Relaxed structures: Bi2Si3O9

In Bi2Si3O9, one Si atom in 6 was replaced by B, Fe or In. All runs used one cell of 28 atoms, in which the atoms and the lattice relaxed.

Bi2Si3O9 (P63/m), relaxed in r2SCAN+rVV10:
{"group": "P6_3/m", "cell": {"a": 6.806, "c": 9.411}, "sites": [["Bi", "4f", "1/3", "2/3", 0.0301], ["O", "6h", 0.0574, 0.8092, 0.25], ["O", "12i", 0.0786, 0.6622, 0.6071], ["Si", "6h", 0.0665, 0.7858, 0.75]]}

B substituting for Si in Bi2Si3O9 (P63/m), 1 in 6, relaxed in r2SCAN:
28
Lattice="6.6614 0.002 0 -3.3285 5.9078 0 0 0 9.363" pbc="T T T"
Bi -0.062 3.982 0.345
O 5.111 2.011 1.014
O 2.478 3.486 1.014
O 2.496 0.376 1.126
B 1.665 0.307 2.341
Si 5.657 1.246 2.341
O 0.619 1.329 2.341
Si 2.912 4.302 2.341
O -2.219 4.817 2.341
O 1.891 5.588 2.341
O 2.496 0.376 3.556
O 5.111 2.011 3.668
O 2.478 3.486 3.667
Bi -0.062 3.982 4.336
Bi 3.259 1.892 4.849
O 0.871 2.487 5.674
O -1.716 3.91 5.679
O 0.749 5.487 5.671
O 1.444 0.346 7.022
O 5.598 1.167 7.022
Si 0.481 1.687 7.022
O 2.825 4.474 7.022
Si -2.21 4.652 7.022
Si 1.626 5.562 7.022
O 0.871 2.487 8.37
O -1.716 3.91 8.365
O 0.749 5.487 8.373
Bi 3.259 1.892 9.196

B substituting for Si in Bi2Si3O9 (P63/m), 1 in 6, relaxed in PBEsol:
28
Lattice="6.6179 0.0027 0 -3.3062 5.8871 0 0 0 9.4418" pbc="T T T"
Bi -0.065 3.974 0.354
O 5.099 2.035 1.024
O 2.425 3.481 1.023
O 2.496 0.345 1.136
B 1.672 0.285 2.36
O 0.643 1.323 2.36
Si 5.632 1.259 2.36
Si 2.878 4.284 2.36
O -2.192 4.776 2.36
O 1.86 5.581 2.36
O 2.496 0.345 3.585
O 5.099 2.035 3.697
O 2.425 3.481 3.698
Bi -0.065 3.974 4.367
Bi 3.235 1.885 4.889
O 0.902 2.478 5.722
O -1.723 3.861 5.728
O 0.72 5.499 5.72
O 1.455 0.334 7.081
O 5.555 1.19 7.081
Si 0.497 1.686 7.081
O 2.785 4.449 7.081
Si -2.199 4.616 7.081
Si 1.599 5.56 7.081
O 0.902 2.478 8.441
O -1.723 3.861 8.434
O 0.72 5.499 8.442
Bi 3.235 1.885 9.274

B substituting for Si in Bi2Si3O9 (P63/m), 1 in 6, relaxed in r2SCAN+rVV10:
28
Lattice="6.6311 0.0031 0 -3.3125 5.8769 0 0 0 9.2764" pbc="T T T"
Bi -0.061 3.964 0.383
O 5.084 2.005 0.992
O 2.465 3.467 0.991
O 2.491 0.38 1.104
B 1.664 0.316 2.319
Si 5.624 1.241 2.319
O 0.615 1.333 2.319
Si 2.904 4.273 2.319
O -2.198 4.788 2.319
O 1.874 5.554 2.319
O 2.491 0.38 3.534
O 5.084 2.005 3.646
O 2.465 3.467 3.647
Bi -0.061 3.964 4.255
Bi 3.245 1.887 4.844
O 0.866 2.479 5.61
O -1.704 3.883 5.613
O 0.742 5.453 5.607
O 1.444 0.348 6.957
O 5.562 1.163 6.957
Si 0.472 1.685 6.957
O 2.815 4.434 6.957
Si -2.19 4.624 6.957
Si 1.617 5.521 6.957
O 0.866 2.479 8.305
O -1.704 3.883 8.301
O 0.742 5.453 8.308
Bi 3.245 1.887 9.07

Fe substituting for Si in Bi2Si3O9 (P63/m), 1 in 6, spin-polarized, relaxed in r2SCAN:
28
Lattice="6.983 0.021 0 -3.4733 5.8959 0 0 0 9.5053" pbc="T T T"
Bi 0.022 3.922 0.239
O 2.787 0.454 1
O 5.211 2.031 1.021
O 2.545 3.446 1.033
Fe 1.746 0.472 2.376
Si 5.729 1.322 2.376
O 0.352 1.623 2.376
Si 2.958 4.264 2.376
O -2.471 4.682 2.376
O 2 5.604 2.376
O 5.211 2.031 3.732
O 2.545 3.446 3.72
O 2.787 0.454 3.753
Bi 0.022 3.922 4.514
Bi 3.538 2.059 5.018
O 0.884 2.431 5.785
O -1.762 3.893 5.781
O 0.912 5.407 5.792
O 1.505 0.315 7.129
O 5.948 1.106 7.129
Si 0.511 1.626 7.129
O 3.06 4.43 7.129
Si -2.282 4.615 7.129
Si 1.807 5.493 7.129
O 0.884 2.431 8.473
O -1.762 3.893 8.477
O 0.912 5.407 8.466
Bi 3.538 2.059 9.24

Fe substituting for Si in Bi2Si3O9 (P63/m), 1 in 6, spin-polarized, relaxed in PBEsol:
28
Lattice="6.9347 0.0195 0 -3.4505 5.8546 0 0 0 9.5878" pbc="T T T"
Bi 0.022 3.89 0.25
O 2.795 0.416 1.028
O 5.195 2.053 1.029
O 2.488 3.419 1.041
Fe 1.749 0.46 2.397
Si 5.691 1.332 2.397
O 0.375 1.625 2.397
Si 2.915 4.225 2.397
O -2.455 4.638 2.397
O 1.957 5.572 2.397
O 2.795 0.416 3.766
O 5.195 2.053 3.765
O 2.488 3.419 3.753
Bi 0.022 3.89 4.544
Bi 3.508 2.034 5.067
O 0.925 2.417 5.836
O -1.77 3.827 5.831
O 0.877 5.408 5.842
O 1.521 0.299 7.191
O 5.906 1.124 7.191
Si 0.531 1.621 7.191
O 3.013 4.38 7.191
Si -2.274 4.558 7.191
Si 1.773 5.47 7.191
O 0.925 2.417 8.546
O 0.877 5.408 8.54
O -1.77 3.827 8.55
Bi 3.508 2.034 9.315

Fe substituting for Si in Bi2Si3O9 (P63/m), 1 in 6, spin-polarized, relaxed in r2SCAN+rVV10:
28
Lattice="6.9372 0.0173 0 -3.4536 5.868 0 0 0 9.4081" pbc="T T T"
Bi 0.017 3.901 0.285
O 2.776 0.447 0.98
O 5.173 2.018 0.995
O 2.527 3.418 1.009
Fe 1.736 0.485 2.352
Si 5.679 1.31 2.352
O 0.347 1.633 2.352
Si 2.949 4.229 2.352
O -2.435 4.652 2.352
O 1.981 5.564 2.352
O 2.776 0.447 3.724
O 5.173 2.018 3.709
O 2.527 3.418 3.695
Bi 0.017 3.901 4.419
Bi 3.511 2.042 5.013
O 0.882 2.425 5.71
O -1.752 3.871 5.708
O 0.892 5.382 5.718
O 1.506 0.322 7.056
O 5.896 1.106 7.056
Si 0.504 1.628 7.056
O 3.036 4.401 7.056
Si -2.261 4.596 7.056
Si 1.782 5.461 7.056
O 0.882 2.425 8.402
O -1.752 3.871 8.405
O 0.892 5.382 8.394
Bi 3.511 2.042 9.099

In substituting for Si in Bi2Si3O9 (P63/m), 1 in 6, relaxed in r2SCAN:
28
Lattice="7.096 0.0104 0 -3.5382 5.7302 0 0 0 9.7816" pbc="T T T"
Bi -0.009 3.876 0.21
O 2.778 0.295 0.735
O 5.155 1.959 1.061
O 2.503 3.208 1.128
In 1.736 0.634 2.445
Si 5.731 1.347 2.445
O 0.167 1.872 2.445
Si 2.969 4.076 2.445
O -2.585 4.462 2.445
O 2.029 5.438 2.445
O 5.155 1.959 3.83
O 2.503 3.208 3.763
O 2.778 0.295 4.156
Bi -0.009 3.876 4.681
Bi 3.558 1.946 5.198
O 0.992 2.417 5.992
O -1.734 3.735 5.993
O 1.02 5.289 5.998
O 1.615 0.308 7.336
O 6.167 1.097 7.336
Si 0.612 1.612 7.336
O 3.183 4.277 7.336
Si -2.267 4.453 7.336
Si 1.929 5.342 7.336
O 0.992 2.417 8.68
O -1.734 3.735 8.679
O 1.02 5.289 8.674
Bi 3.558 1.946 9.475

In substituting for Si in Bi2Si3O9 (P63/m), 1 in 6, relaxed in PBEsol:
28
Lattice="7.0595 -0.0003 0 -3.5285 5.6775 0 0 0 9.8701" pbc="T T T"
Bi -0.02 3.805 0.224
O 2.778 0.264 0.764
O 5.15 1.984 1.063
O 2.452 3.17 1.141
In 1.738 0.652 2.468
Si 5.698 1.365 2.468
O 0.178 1.914 2.468
Si 2.927 4.037 2.468
O -2.583 4.431 2.468
O 1.981 5.403 2.468
O 2.452 3.17 3.795
O 5.15 1.984 3.872
O 2.778 0.264 4.171
Bi -0.02 3.805 4.711
Bi 3.533 1.916 5.251
O 1.033 2.384 6.046
O -1.754 3.647 6.047
O 0.981 5.261 6.053
O 1.643 0.279 7.403
O 6.146 1.09 7.403
Si 0.64 1.591 7.403
O 3.136 4.198 7.403
Si -2.269 4.374 7.403
Si 1.891 5.288 7.403
O 1.033 2.384 8.76
O -1.754 3.647 8.758
O 0.981 5.261 8.752
Bi 3.533 1.916 9.554

In substituting for Si in Bi2Si3O9 (P63/m), 1 in 6, relaxed in r2SCAN+rVV10:
28
Lattice="7.0481 -0.0004 0 -3.523 5.6965 0 0 0 9.7023" pbc="T T T"
Bi -0.022 3.84 0.253
O 2.744 0.286 0.712
O 5.112 1.939 1.038
O 2.488 3.165 1.113
In 1.738 0.673 2.426
Si 5.678 1.33 2.426
O 0.155 1.889 2.426
Si 2.96 4.037 2.426
O -2.551 4.449 2.426
O 2.001 5.388 2.426
O 2.488 3.165 3.738
O 5.112 1.939 3.813
O 2.744 0.286 4.14
Bi -0.022 3.84 4.599
Bi 3.527 1.918 5.203
O 0.992 2.405 5.93
O -1.728 3.699 5.935
O 0.997 5.253 5.938
O 1.621 0.31 7.277
O 6.118 1.09 7.277
Si 0.61 1.61 7.277
O 3.153 4.235 7.277
Si -2.249 4.423 7.277
Si 1.9 5.299 7.277
O 0.992 2.405 8.624
O -1.728 3.699 8.618
O 0.997 5.253 8.616
Bi 3.527 1.918 9.351
